Relaxed structures: YScGe2O7

One point defect at a time was put into YScGe2O7: O vacancy (site 4 of 4); Ge vacancy; Sc-on-Ge antisite. The perfect cell has 33 atoms. Its lattice was held, and the atoms relaxed.

A neutral O vacancy (site 4 of 4) in YScGe2O7 (C2), 33-atom cell, relaxed in HSE06:
32
Lattice="5.8099 0 4.7887 4.3876 4.4329 -4.7926 -4.3876 4.4329 4.7926" pbc="T T T"
O 2.984 2.697 -1.347
O 5.544 4.074 -1.012
O 1.854 5.634 -0.984
Y 0.053 8.832 -0.002
Y 3.375 4.365 0.075
Sc 6.687 5.435 0.057
O 8.111 4.141 0.907
O 1.551 1.215 0.961
O 4.925 5.672 0.993
O 1.251 4.071 1.063
O 0.464 7.118 1.281
O 3.765 2.611 1.358
Ge 7.945 2.671 1.907
Ge 1.169 2.587 1.978
Ge 4.516 7.058 1.987
O 6.286 2.267 2.207
O -0.482 2.134 2.374
O 2.905 6.564 2.469
Ge -2.115 2.589 2.826
Ge 1.245 7.04 2.835
Ge 4.626 2.383 2.974
O 1.975 2.603 3.533
O 5.414 7.108 3.475
O 4.558 4.047 3.757
O -2.23 4.068 3.75
O 0.847 5.644 3.81
Sc 5.797 5.364 4.744
Y 2.471 4.445 4.768
Sc -0.969 5.442 4.806
O 4.007 5.708 5.731
O 0.243 4.09 5.854
O 2.858 2.652 6.074

A neutral O vacancy (site 4 of 4) in YScGe2O7 (C2), 33-atom cell, relaxed in PBEsol:
32
Lattice="5.8131 0 4.8014 4.371 4.4076 -4.7821 -4.371 4.4076 4.7821" pbc="T T T"
O 3.014 2.693 -1.332
O 5.535 4.073 -1.002
O 1.839 5.582 -0.996
Y 3.374 4.364 0.082
Sc 6.687 5.408 0.062
O 8.081 4.121 0.926
O 1.573 1.191 0.972
O 4.939 5.625 1.012
O 1.253 4.07 1.054
O 0.462 7.095 1.253
O 3.767 2.61 1.354
Ge 7.929 2.651 1.95
Ge 1.177 2.581 1.978
Ge 4.522 7.024 2.002
O -0.484 2.068 2.333
O 6.293 2.13 2.324
O 2.906 6.482 2.474
Ge -2.115 2.579 2.808
Ge 1.236 7.008 2.82
Ge 4.578 2.356 3.002
O 1.979 2.611 3.545
O 5.431 7.084 3.496
O 4.554 4.039 3.768
O -2.211 4.058 3.75
O 0.847 5.597 3.798
Sc 5.798 5.335 4.75
Y -4.322 4.409 4.774
Y 2.475 4.449 4.776
Sc -0.953 5.409 4.798
O 4.024 5.667 5.747
O 0.264 4.088 5.85
O 2.853 2.653 6.063

A neutral O vacancy (site 4 of 4) in YScGe2O7 (C2), 33-atom cell, relaxed in r2SCAN:
32
Lattice="5.8371 0 4.7966 4.3947 4.4089 -4.7842 -4.3947 4.4089 4.7842" pbc="T T T"
O 2.977 2.691 -1.331
O 5.569 4.057 -1.013
O 1.849 5.599 -0.997
Y 3.387 4.364 0.083
Sc 6.717 5.407 0.064
O 8.128 4.119 0.93
O 1.573 1.203 0.983
O 4.963 5.633 1.015
O 1.255 4.058 1.069
O 0.481 7.089 1.268
O 3.793 2.606 1.36
Ge 7.963 2.65 1.934
Ge 1.17 2.579 1.99
Ge 4.533 7.017 2.005
O 6.309 2.181 2.217
O -0.484 2.091 2.36
O 2.921 6.485 2.477
Ge -2.117 2.58 2.809
Ge 1.26 7.001 2.82
Ge 4.634 2.358 2.977
O 1.976 2.609 3.543
O 5.432 7.083 3.49
O -2.229 4.056 3.74
O 4.589 4.027 3.75
O 0.839 5.608 3.793
Sc 5.827 5.333 4.747
Y -4.347 4.406 4.785
Y 2.483 4.454 4.775
Sc -0.968 5.411 4.8
O 4.049 5.672 5.75
O 0.245 4.07 5.855
O 2.882 2.652 6.068

A neutral Ge vacancy in YScGe2O7 (C2), 33-atom cell, spin-polarized, relaxed in HSE06:
32
Lattice="5.8099 0 4.7887 4.3876 4.4329 -4.7926 -4.3876 4.4329 4.7926" pbc="T T T"
O 2.938 2.779 -1.297
O 5.643 4.052 -1.021
O 1.766 5.725 -0.981
Sc 6.909 5.452 -0.03
Y 3.34 4.525 0.068
O 1.465 1.263 0.968
O 8.164 4.117 0.988
O 1.244 4.094 1.076
O 5.187 5.196 1.074
O 3.73 2.703 1.288
O 0.507 7.106 1.306
Ge 7.956 2.676 1.939
Ge 1.141 2.626 2.014
O 6.291 2.231 2.208
O -0.456 2.178 2.611
O 2.826 6.11 2.621
Ge -2.129 2.641 2.808
Ge 4.673 2.632 2.758
Ge 1.24 7.007 2.866
O 2.037 2.663 3.502
O 5.241 6.981 3.536
O 4.318 1.209 3.715
O -2.338 4.136 3.688
O 4.591 3.992 3.836
O 0.731 5.594 3.773
Y 5.81 8.825 4.735
Y 2.439 4.453 4.781
Sc 5.781 5.374 4.795
Sc -1.114 5.51 4.76
O 0.289 4.278 5.612
O 4.002 5.705 5.778
O 2.899 2.664 6.053

A neutral Ge vacancy in YScGe2O7 (C2), 33-atom cell, spin-polarized, relaxed in PBEsol (doubtful):
32
Lattice="5.8131 0 4.8014 4.371 4.4076 -4.7821 -4.371 4.4076 4.7821" pbc="T T T"
O 2.847 2.765 -1.261
O 5.566 4.084 -1.026
O 1.722 5.696 -1.015
Y 3.377 4.516 0.012
Sc 0.013 5.268 0.017
Sc 6.899 5.452 0.006
O 1.416 1.22 0.993
O 5.214 5.069 1.042
O 1.284 4.084 1.088
O 8.182 4.147 1.057
O 3.651 2.688 1.271
O 0.641 7.047 1.295
O 6.252 2.165 1.99
Ge 1.178 2.614 2.037
Ge 7.935 2.668 1.959
O -0.423 2.182 2.716
Ge 4.673 2.588 2.699
Ge -2.117 2.647 2.777
O 2.989 6.161 2.948
Ge 1.373 6.953 2.883
O 2.095 2.666 3.523
O 4.344 1.161 3.684
O -2.402 4.142 3.653
O 0.669 5.507 3.688
O 4.671 3.933 3.823
O 4.853 6.857 3.766
Y 2.454 4.52 4.724
Sc -1.142 5.467 4.743
Y 5.792 8.746 4.762
O 0.34 4.371 5.518
O 4.095 5.643 5.842
O 2.921 2.691 6.021

A neutral Ge vacancy in YScGe2O7 (C2), 33-atom cell, spin-polarized, relaxed in r2SCAN:
32
Lattice="5.8371 0 4.7966 4.3947 4.4089 -4.7842 -4.3947 4.4089 4.7842" pbc="T T T"
O 2.877 2.777 -1.269
O 5.642 4.047 -1.022
O 1.741 5.695 -1.01
Y 3.38 4.531 0.048
Sc -0.007 5.304 0.018
Sc 6.936 5.43 -0.022
O 1.454 1.253 0.987
O 8.21 4.103 1.015
O 1.269 4.085 1.098
O 5.235 5.137 1.096
O 3.726 2.697 1.28
O 0.601 7.06 1.288
Ge 1.151 2.619 2.036
Ge 7.977 2.657 1.958
O 6.297 2.178 2.084
O -0.449 2.17 2.658
Ge 4.706 2.606 2.724
Ge -2.133 2.637 2.786
O 2.932 6.086 2.778
Ge 1.335 6.959 2.859
O 2.06 2.662 3.515
O 5.006 6.911 3.623
O 4.348 1.186 3.69
O -2.376 4.129 3.664
O 0.691 5.567 3.735
O 4.661 3.942 3.838
Y 5.834 8.778 4.749
Y 2.457 4.492 4.755
Sc -1.122 5.479 4.754
O 0.299 4.254 5.582
O 4.08 5.654 5.825
O 2.922 2.671 6.04

A neutral Sc-on-Ge antisite in YScGe2O7 (C2), 33-atom cell, spin-polarized, relaxed in HSE06:
33
Lattice="5.8099 0 4.7887 4.3876 4.4329 -4.7926 -4.3876 4.4329 4.7926" pbc="T T T"
O 6.15 4.066 -1.514
O 2.932 2.742 -1.201
O 1.716 5.632 -0.959
Sc 6.931 5.438 0.013
Y -0.004 8.845 0.013
Y 3.153 4.476 0.24
O 5.107 5.252 0.71
O 1.564 1.16 1.118
O 1.064 4.031 1.135
O 8.105 4.102 1.051
O 0.31 7.078 1.332
O 3.729 2.659 1.376
Sc 4.794 6.906 1.807
O 2.902 6.197 1.865
Ge 7.976 2.663 2.028
Ge 1.067 2.557 2.068
O 6.294 2.285 2.347
O -0.584 2.066 2.433
Ge 1.473 6.862 2.559
Ge 4.678 2.699 2.829
Ge -2.19 2.592 2.906
O 1.929 2.684 3.572
O 4.46 4.17 3.736
O 5.281 7.089 3.662
O -2.253 4.083 3.8
O 4.358 1.362 3.899
O 0.985 5.913 3.904
Sc -0.963 5.486 4.837
Sc 5.678 5.455 4.804
Y 2.358 4.486 4.852
O 0.288 4.202 5.693
O 3.92 5.643 5.892
O 2.655 2.653 6.208

A neutral Sc-on-Ge antisite in YScGe2O7 (C2), 33-atom cell, spin-polarized, relaxed in PBEsol:
33
Lattice="5.8131 0 4.8014 4.371 4.4076 -4.7821 -4.371 4.4076 4.7821" pbc="T T T"
Y 4.376 4.417 -4.732
O 6.245 4.001 -1.424
O 2.917 2.745 -1.176
O 1.679 5.583 -0.975
Sc 6.891 5.311 -0.066
Y 3.14 4.481 0.243
O 5.09 5.221 0.76
O 1.566 1.225 1.02
O 1.056 4.042 1.14
O 8.123 4.113 1.078
O 3.711 2.66 1.38
O 0.297 7.06 1.363
Sc 4.781 6.862 1.846
O 2.892 6.143 1.876
Ge 7.994 2.66 2.045
Ge 1.072 2.554 2.064
O 6.285 2.243 2.278
O -0.57 1.988 2.449
Ge 1.483 6.883 2.62
Ge 4.69 2.705 2.833
Ge -2.193 2.573 2.867
O 1.943 2.666 3.577
O 5.309 7.059 3.695
O -2.235 4.061 3.793
O 4.465 4.18 3.751
O 4.375 1.37 3.921
O 0.93 5.773 3.852
Sc -0.952 5.445 4.807
Y 2.359 4.466 4.867
Sc 5.694 5.419 4.863
O 0.291 4.176 5.72
O 3.94 5.587 5.915
O 2.642 2.639 6.192

A neutral Sc-on-Ge antisite in YScGe2O7 (C2), 33-atom cell, spin-polarized, relaxed in r2SCAN:
33
Lattice="5.8371 0 4.7966 4.3947 4.4089 -4.7842 -4.3947 4.4089 4.7842" pbc="T T T"
Y 4.383 4.397 -4.771
O 6.153 4.134 -1.569
O 2.909 2.719 -1.182
O 1.704 5.588 -0.973
Sc 6.939 5.378 -0.008
Y 3.168 4.464 0.238
O 5.135 5.192 0.756
O 1.064 3.979 1.123
O 8.123 4.069 1.058
O 1.597 1.117 1.166
O 0.305 7.044 1.339
O 3.735 2.641 1.382
Sc 4.818 6.861 1.826
O 2.905 6.179 1.859
Ge 8.003 2.636 2.046
Ge 1.069 2.534 2.096
O 6.314 2.225 2.328
O -0.581 2.007 2.437
Ge 1.494 6.901 2.564
Ge 4.707 2.692 2.82
Ge -2.193 2.571 2.885
O 1.928 2.682 3.593
O 4.486 4.168 3.719
O 5.287 7.056 3.683
O -2.244 4.056 3.799
O 4.378 1.376 3.916
O 1.001 5.922 3.903
Sc -0.933 5.45 4.822
Sc 5.714 5.418 4.824
Y 2.382 4.488 4.855
O 0.311 4.183 5.694
O 3.967 5.581 5.929
O 2.675 2.64 6.203
